Crystal record: Gd2Cu2Ga (Cmce)

The starting structure is that of Ce2Ru2Al (Cmce), with Ce replaced by Gd, Al replaced by Ga, and Ru replaced by Cu.

VASP relaxed the atoms and the lattice in PBE+U, with PBE PAW potentials (Cu, Ga_d, Gd), a 520 eV cutoff, Gaussian smearing of 0.1 eV, U = 6 eV on Gd f and 6×6×4 k-points along the computed cell's own vectors. The spins are collinear and spin–orbit coupling is left out, so no moment has an orbital part. An atom's moment is the part within a sphere round it, so the atoms' moments needn't add up to the cell's. In a test, a search of spin orders like the one below ended with antiparallel spins for three in four known antiferromagnets, and with parallel ones for seven in eight ferromagnets.

Computing times, on virtual CPUs of a shared Intel Xeon server
Method | k-points | Work | Runs | Total CPU time
PBE+U (VASP) | 6×6×4 | 1 cell of 10 atoms, relaxed | 5 | 43 h
A total includes any relaxation, mostly from another method's geometry, and further runs for band edges, spin states, other properties or references, whose cells and meshes can differ.

The atoms moved far, or the cell changed much in shape, as it relaxed. So its bonds may not be those of the starting structure. The PBE+U formation energy is against the pure elements, each relaxed by the same method, and has no fitted corrections. In a test on known compounds, such values lay typically 0.05 eV per atom from measured enthalpies, and over 0.18 in one case of ten. It doesn't show whether the crystal is stable against other compounds.

Property | Method and value
Net spin moment of the 10-atom cell | PBE+U gives 30.15 μB
Formation energy | PBE+U gives −0.338 eV/atom
Volume | PBE+U gives 20.60 Å³ per atom

In PBE+U the state given has parallel spins, and no gap or one of under 0.1 eV. Its spins started with sizes of 7 μB on Gd. The crystal was first relaxed from a start with parallel spins, and two other patterns of signs were then tried at that geometry. The first state is the one given. The nearest other had antiparallel spins that cancel, and lay 12 meV per atom of Gd above it. An order that wasn't tried may lie lower. The relaxation kept the symmetry of the atoms and their starting spins. Any distortions of under 0.02 Å were then averaged out.

The crystal is orthorhombic (Cmce). Its 10-atom cell in fractional coordinates:
a, b, c = 5.57, 5.57, 7.782 Å; α, β, γ = 90°, 90°, 121.44°
Cu 0.34 0.16 0.75
Cu 0.16 0.34 0.25
Cu 0.66 0.84 0.25
Cu 0.84 0.66 0.75
Ga 0.5 0.5 0.5
Ga 0 0 0
Gd 0.835 0.165 0.6011
Gd 0.165 0.835 0.3989
Gd 0.665 0.335 0.1011
Gd 0.335 0.665 0.8989

Spin moments in μB, in the same order of atoms:
PBE+U: 0.01 0.01 0.01 0.01 −0.03 −0.03 7.03 7.03 7.03 7.03